Computed properties of Na3LiH4Te4 (P1)

This crystal was modelled from LiHSe (Cc) by replacing 75% of the Li by Na in an ordered pattern, then replacing Se by Te.

Structure relaxed by PBEsol in our DFT code. Also run on that structure: the hybrid HSE06 (our DFT code) and the hybrid DD-PBE0 (our DFT code).

Computing times, on virtual CPUs of a shared AMD EPYC server
Method | k-points | One run
PBEsol (our DFT code) | 5×5×4 | 2.1 min on 1 CPU
r2SCAN (our DFT code) | 5×5×4 | 75 s on 1 CPU
HSE06 (our DFT code) | 3×3×2 | 65 s on 1 CPU
DD-PBE0 (our DFT code) | 3×3×2 | 84 s on 1 CPU
One run is the wall time to compute the 12-atom cell from scratch, at fixed geometry with those k-points, plus any analysis of its bands, orbitals and charges, which differs between methods. One run of DD-PBE0 (our DFT code) leaves out the run for its permittivity.

Spin-orbit coupling is left out of the properties listed below, though the crystal holds Te. DD-PBE0 is a dielectric-dependent global hybrid on PBE, whose share of exact exchange is 1/ε∞. By the cell's electronic permittivity in r2SCAN, 1/ε∞ is 30.1%.

The crystal is triclinic (P1). Its primitive cell in extended XYZ format, in Å:
12
Lattice="-0.2313 6.8465 0.0348 0.5847 0.0119 6.2934 7.5684 -3.6942 -3.1681" pbc="T T T"
H 5.937 -0.777 2.925
H 5.392 2.713 -0.298
H 1.757 0.621 2.952
H 1.254 3.745 -0.413
Na 7.613 -0.065 -0.29
Na 0.683 0.195 6.123
Na 3.828 -0.363 0.092
Li 4.005 3.216 3.22
Te 5.926 -1.902 1.679
Te 5.367 1.69 -1.628
Te 2.163 1.665 1.699
Te 2.234 4.885 4.7

At 0 K, PBEsol finds almost no stiffness against one strain. r2SCAN in our DFT code relaxes the crystal into a higher symmetry, or very nearly so.

Property | Method and value
Band gap (eV) | PBEsol gives 2.34, HSE06 gives 3.34, DD-PBE0 gives 4.36
Formation energy (eV/atom) | PBEsol gives −0.363
Volume per atom (Å³) | PBEsol gives 27.78
Harmonic-mean electron mass (m_e) | PBEsol gives 0.420

In PBEsol the gap is direct; the valence edge is mainly Te p. EV93 in the program VASP disagrees on the harmonic-mean electron mass, giving 0.650 m_e. Local-orbital rev-vdW-DF2 in the program CP2K has no result, as it failed a test of convergence. Local-orbital PBEsol+D3 in the program SIESTA has no result, as its relaxation didn't settle in 14 steps.